Relaxed structures: Fe3Co3Ni

In Fe3Co3Ni, a fraction x of the Ni atoms was replaced by Pt. Every composition used one cell of 14 atoms with 2 of these sites, and the atoms and the lattice relaxed.

Fe3Co3Ni (Fmm2), spin-polarized, relaxed in r2SCAN:
{"group": "Fmm2", "cell": {"a": 3.512, "b": 3.513, "c": 25.499}, "sites": [["Co", "4a", 0, 0, 0.2867], ["Co", "4a", 0, 0, 0.7192], ["Co", "4a", 0, 0, 0.8544], ["Fe", "4a", 0, 0, 0.1452], ["Fe", "4a", 0, 0, 0.4282], ["Fe", "4a", 0, 0, 0.5681], ["Ni", "4a", 0, 0, 0.9983]]}

Fe3Co3Ni (Fmm2), spin-polarized, relaxed in PBEsol:
{"group": "Fmm2", "cell": {"a": 3.463, "b": 3.464, "c": 25.05}, "sites": [["Co", "4a", 0, 0, 0.1451], ["Co", "4a", 0, 0, 0.2819], ["Co", "4a", 0, 0, 0.7137], ["Fe", "4a", 0, 0, 0.4306], ["Fe", "4a", 0, 0, 0.5725], ["Fe", "4a", 0, 0, 0.8547], ["Ni", "4a", 0, 0, 0.0016]]}

Fe6Co6NiPt (Amm2), spin-polarized, relaxed in PBEsol:
{"group": "Amm2", "cell": {"a": 3.525, "b": 3.525, "c": 25.137}, "sites": [["Co", "2a", 0, 0, 0.148], ["Co", "2a", 0, 0, 0.2811], ["Co", "2a", 0, 0, 0.7145], ["Co", "2b", 0.5, 0, 0.2145], ["Co", "2b", 0.5, 0, 0.6477], ["Co", "2b", 0.5, 0, 0.7811], ["Fe", "2a", 0, 0, 0.4261], ["Fe", "2a", 0, 0, 0.5771], ["Fe", "2a", 0, 0, 0.8517], ["Fe", "2b", 0.5, 0, 0.0771], ["Fe", "2b", 0.5, 0, 0.3517], ["Fe", "2b", 0.5, 0, 0.9261], ["Ni", "2b", 0.5, 0, 0.5017], ["Pt", "2a", 0, 0, 0.0015]]}

Fe3Co3Pt (I4mm), spin-polarized, relaxed in r2SCAN (doubtful: the cells may differ in a second way, such as a distortion that only some of them made, so their differences needn't come from the stated change):
{"group": "I4mm", "cell": {"a": 2.808, "c": 21.46}, "sites": [["Co", "2a", 0, 0, 0.1496], ["Co", "2a", 0, 0, 0.2818], ["Co", "2a", 0, 0, 0.7164], ["Fe", "2a", 0, 0, 0.4193], ["Fe", "2a", 0, 0, 0.5842], ["Fe", "2a", 0, 0, 0.8478], ["Pt", "2a", 0, 0, 0.0009]]}

Fe3Co3Pt (I4mm), spin-polarized, relaxed in PBEsol (doubtful: the cells may differ in a second way, such as a distortion that only some of them made, so their differences needn't come from the stated change):
{"group": "I4mm", "cell": {"a": 2.734, "c": 21.783}, "sites": [["Co", "2a", 0, 0, 0.1507], ["Co", "2a", 0, 0, 0.2835], ["Co", "2a", 0, 0, 0.717], ["Fe", "2a", 0, 0, 0.4173], ["Fe", "2a", 0, 0, 0.5837], ["Fe", "2a", 0, 0, 0.8483], ["Pt", "2a", 0, 0, 0.9994]]}
